Relaxed structures: Ga3AlN2P2

A uniaxial stress strained Ga3AlN2P2 along [010]. Positive strain is tensile. Indices refer to the conventional cell of the ordered crystal (Cm). The atoms and the rest of the lattice relaxed, so that the only stress is the imposed one.

Ga3AlN2P2 (Cm), relaxed in r2SCAN (VASP):
{"group": "Cm", "cell": {"a": 12.975, "b": 3.504, "c": 6.07, "beta": 117.59}, "sites": [["Al", "2a", 0.2743, 0.5, 0.4823], ["Ga", "2a", 0.2309, 0, 0.8632], ["Ga", "2a", 0.4978, 0, 0.8125], ["Ga", "2a", 0.4993, 0.5, 0.3554], ["N", "2a", 0.052, 0, 0.7156], ["N", "2a", 0.3194, 0, 0.6461], ["P", "2a", 0.0743, 0.5, 0.2466], ["P", "2a", 0.302, 0.5, 0.1285]]}

Ga3AlN2P2 (Cm), -0.8% uniaxial strain along [010], relaxed in r2SCAN (VASP):
{"group": "Cm", "cell": {"a": 12.996, "b": 3.476, "c": 6.085, "beta": 117.64}, "sites": [["Al", "2a", 0.2739, 0.5, 0.4819], ["Ga", "2a", 0.231, 0, 0.8629], ["Ga", "2a", 0.498, 0, 0.8125], ["Ga", "2a", 0.499, 0.5, 0.3553], ["N", "2a", 0.0522, 0, 0.7149], ["N", "2a", 0.3195, 0, 0.6471], ["P", "2a", 0.0744, 0.5, 0.2454], ["P", "2a", 0.3021, 0.5, 0.13]]}

Ga3AlN2P2 (Cm), -0.8% uniaxial strain along [010], relaxed in PBEsol (VASP):
{"group": "Cm", "cell": {"a": 12.937, "b": 3.473, "c": 6.073, "beta": 117.47}, "sites": [["Al", "2a", 0.2752, 0.5, 0.4848], ["Ga", "2a", 0.2301, 0, 0.8598], ["Ga", "2a", 0.4982, 0.5, 0.3547], ["Ga", "2a", 0.4987, 0, 0.8133], ["N", "2a", 0.0516, 0, 0.7141], ["N", "2a", 0.3206, 0, 0.6492], ["P", "2a", 0.075, 0.5, 0.2462], ["P", "2a", 0.3008, 0.5, 0.1279]]}

Ga3AlN2P2 (Cm), -0.8% uniaxial strain along [010], relaxed in LDA (SIESTA):
{"group": "Cm", "cell": {"a": 12.889, "b": 3.454, "c": 6.046, "beta": 117.43}, "sites": [["Al", "2a", 0.2751, 0.5, 0.4847], ["Ga", "2a", 0.23, 0, 0.8595], ["Ga", "2a", 0.4979, 0.5, 0.354], ["Ga", "2a", 0.4987, 0, 0.8136], ["N", "2a", 0.0515, 0, 0.7141], ["N", "2a", 0.3206, 0, 0.6492], ["P", "2a", 0.0754, 0.5, 0.2463], ["P", "2a", 0.3007, 0.5, 0.1287]]}

Ga3AlN2P2 (Cm), -1.6% uniaxial strain along [010], relaxed in r2SCAN (VASP):
{"group": "Cm", "cell": {"a": 13.017, "b": 3.448, "c": 6.101, "beta": 117.67}, "sites": [["Al", "2a", 0.2735, 0.5, 0.4815], ["Ga", "2a", 0.231, 0, 0.8627], ["Ga", "2a", 0.4981, 0, 0.8125], ["Ga", "2a", 0.4988, 0.5, 0.3553], ["N", "2a", 0.0524, 0, 0.7143], ["N", "2a", 0.3195, 0, 0.6482], ["P", "2a", 0.0744, 0.5, 0.2441], ["P", "2a", 0.3023, 0.5, 0.1315]]}

Ga3AlN2P2 (Cm), -1.6% uniaxial strain along [010], relaxed in PBEsol (VASP):
{"group": "Cm", "cell": {"a": 12.962, "b": 3.445, "c": 6.09, "beta": 117.51}, "sites": [["Al", "2a", 0.2747, 0.5, 0.4844], ["Ga", "2a", 0.2302, 0, 0.8597], ["Ga", "2a", 0.498, 0.5, 0.3547], ["Ga", "2a", 0.4987, 0, 0.813], ["N", "2a", 0.0518, 0, 0.7134], ["N", "2a", 0.3206, 0, 0.6505], ["P", "2a", 0.075, 0.5, 0.2446], ["P", "2a", 0.301, 0.5, 0.1298]]}

Ga3AlN2P2 (Cm), -1.6% uniaxial strain along [010], relaxed in LDA (SIESTA):
{"group": "Cm", "cell": {"a": 12.913, "b": 3.426, "c": 6.063, "beta": 117.47}, "sites": [["Al", "2a", 0.2746, 0.5, 0.4843], ["Ga", "2a", 0.2301, 0, 0.8594], ["Ga", "2a", 0.4977, 0.5, 0.3541], ["Ga", "2a", 0.4987, 0, 0.8133], ["N", "2a", 0.0518, 0, 0.7134], ["N", "2a", 0.3206, 0, 0.6504], ["P", "2a", 0.0755, 0.5, 0.2448], ["P", "2a", 0.3009, 0.5, 0.1305]]}

Ga3AlN2P2 (Cm), -2.4% uniaxial strain along [010], relaxed in r2SCAN (VASP):
{"group": "Cm", "cell": {"a": 13.038, "b": 3.42, "c": 6.117, "beta": 117.7}, "sites": [["Al", "2a", 0.2731, 0.5, 0.481], ["Ga", "2a", 0.231, 0, 0.8624], ["Ga", "2a", 0.4981, 0, 0.8124], ["Ga", "2a", 0.4986, 0.5, 0.3553], ["N", "2a", 0.0526, 0, 0.7136], ["N", "2a", 0.3196, 0, 0.6493], ["P", "2a", 0.0745, 0.5, 0.2429], ["P", "2a", 0.3024, 0.5, 0.133]]}

Ga3AlN2P2 (Cm), -2.4% uniaxial strain along [010], relaxed in PBEsol (VASP):
{"group": "Cm", "cell": {"a": 12.988, "b": 3.417, "c": 6.109, "beta": 117.56}, "sites": [["Al", "2a", 0.2741, 0.5, 0.484], ["Ga", "2a", 0.2302, 0, 0.8595], ["Ga", "2a", 0.4978, 0.5, 0.3548], ["Ga", "2a", 0.4987, 0, 0.8125], ["N", "2a", 0.0522, 0, 0.7126], ["N", "2a", 0.3207, 0, 0.6518], ["P", "2a", 0.075, 0.5, 0.2429], ["P", "2a", 0.3013, 0.5, 0.1318]]}

Ga3AlN2P2 (Cm), -2.4% uniaxial strain along [010], relaxed in LDA (SIESTA):
{"group": "Cm", "cell": {"a": 12.938, "b": 3.398, "c": 6.081, "beta": 117.51}, "sites": [["Al", "2a", 0.2741, 0.5, 0.4839], ["Ga", "2a", 0.2301, 0, 0.8592], ["Ga", "2a", 0.4976, 0.5, 0.3542], ["Ga", "2a", 0.4987, 0, 0.8128], ["N", "2a", 0.0522, 0, 0.7126], ["N", "2a", 0.3207, 0, 0.6517], ["P", "2a", 0.0755, 0.5, 0.2431], ["P", "2a", 0.3012, 0.5, 0.1324]]}

Ga3AlN2P2 (Cm), -2.4% uniaxial strain along [010], other dimensions held, relaxed in r2SCAN (VASP):
{"group": "Cm", "cell": {"a": 12.975, "b": 3.42, "c": 6.07, "beta": 117.59}, "sites": [["Al", "2a", 0.2738, 0.5, 0.4821], ["Ga", "2a", 0.2304, 0, 0.8611], ["Ga", "2a", 0.4982, 0, 0.8131], ["Ga", "2a", 0.4983, 0.5, 0.3545], ["N", "2a", 0.0523, 0, 0.7141], ["N", "2a", 0.3199, 0, 0.6493], ["P", "2a", 0.075, 0.5, 0.2443], ["P", "2a", 0.3021, 0.5, 0.1315]]}

Ga3AlN2P2 (Cm), -2.4% uniaxial strain along [010], other dimensions held, relaxed in PBEsol (VASP):
{"group": "Cm", "cell": {"a": 12.912, "b": 3.417, "c": 6.055, "beta": 117.42}, "sites": [["Al", "2a", 0.2751, 0.5, 0.4851], ["Ga", "2a", 0.2295, 0, 0.8582], ["Ga", "2a", 0.4974, 0.5, 0.3538], ["Ga", "2a", 0.4988, 0, 0.8135], ["N", "2a", 0.0517, 0, 0.7132], ["N", "2a", 0.3211, 0, 0.6518], ["P", "2a", 0.0756, 0.5, 0.2447], ["P", "2a", 0.3009, 0.5, 0.1298]]}

Ga3AlN2P2 (Cm), -2.4% uniaxial strain along [010], other dimensions held, relaxed in LDA (SIESTA):
{"group": "Cm", "cell": {"a": 12.864, "b": 3.398, "c": 6.029, "beta": 117.38}, "sites": [["Al", "2a", 0.275, 0.5, 0.4851], ["Ga", "2a", 0.2294, 0, 0.8578], ["Ga", "2a", 0.4972, 0.5, 0.3531], ["Ga", "2a", 0.4989, 0, 0.8138], ["N", "2a", 0.0517, 0, 0.7131], ["N", "2a", 0.321, 0, 0.6517], ["P", "2a", 0.0761, 0.5, 0.2449], ["P", "2a", 0.3007, 0.5, 0.1305]]}
